Relaxed structures: RuRh2Co2

In RuRh2Co2, every Rh atom was replaced by Cu or Ir. Each began in the structure of RuRh2Co2, and the atoms and the lattice relaxed within its symmetry.

RuCu2Co2 (I4/mmm), held on the lattice of RuRh2Co2, spin-polarized, relaxed in PBEsol (VASP):
{"group": "I4/mmm", "cell": {"a": 2.635, "c": 17.763}, "sites": [["Co", "4e", 0, 0, 0.2081], ["Cu", "4e", 0, 0, 0.3931], ["Ru", "2a", 0, 0, 0]]}
